Crystal record: Sn2Ge7Si3 (Cm)

The starting structure is that of Ge (P6_3/mmc), with 1/6 of the Ge replaced by Sn and 1/4 of the Ge replaced by Si in one ordered arrangement.

The DFT code relaxed the cell in r2SCAN, with the DFT code's soft PAW datasets, plane waves to 500 eV, Gaussian smearing of 0.02 eV. A copy was also relaxed with PBEsol and the machine-learned potential PET-OMAD-S.

Computing times, on virtual CPUs of a shared Intel Xeon server
Method | k-points | One run
r2SCAN | 6×6×3 | 3.4 min on 2 CPUs
PBEsol | 6×6×3 | 2.3 min on 2 CPUs
r2SCAN+D3(BJ)-ATM | 6×6×3 | 3 min on 1 CPU
HSE06 | 3×3×2 | 5.6 min on 1 CPU
PET-OMAD-S | n/a | under 1 s on 1 CPU
One run is the wall time to compute the 12-atom cell from scratch, at fixed geometry with those k-points, plus any analysis of its bands, orbitals and charges, which differs between methods. Semilocal runs correct the energies, forces and stresses of HSE06 for a coarse k-mesh, and a single run's time leaves them out.

The hardness isn't simulated, but is estimated as 0.151 times the shear modulus, by Teter's empirical rule. In tests on known covalent crystals, that was typically within 20% of the measured hardness, and at times 50% off. It leaves out the hardening of real samples by alloying, dopants and other defects.

data_Sn2Ge7Si3
_symmetry_space_group_name_H-M 'Cm'
_symmetry_Int_Tables_number 8
_cell_length_a 15.148
_cell_length_b 4.059
_cell_length_c 9.716
_cell_angle_alpha 90
_cell_angle_beta 105.88
_cell_angle_gamma 90
loop_
_atom_site_label
_atom_site_fract_x
_atom_site_fract_y
_atom_site_fract_z
Si1 0.4238 0 0.9117
Si2 0.2984 0 0.0228
Si3 0.5748 0 0.0897
Ge1 0.2414 0 0.424
Ge2 0.7589 0 0.5741
Ge3 0.7041 0 0.9789
Ge4 0.0916 0 0.2389
Ge5 0.0253 0 0.6302
Ge6 0.9741 0 0.3706
Ge7 0.9077 0 0.7619
Sn1 0.3696 0 0.292
Sn2 0.6303 0 0.7052

At 0 K, PBEsol finds no imaginary vibration at the zone centre. In r2SCAN it is unstable against its elements.

Property | r2SCAN | PBEsol | PET-OMAD-S
Formation energy (eV/atom) | 0.098 | 0.089 | 0.071
Bulk modulus (GPa) | n/a | 66 | 63
Vickers hardness estimate (GPa) | n/a | 6.0 | 5.2
Shear modulus (GPa) | n/a | 40 | 34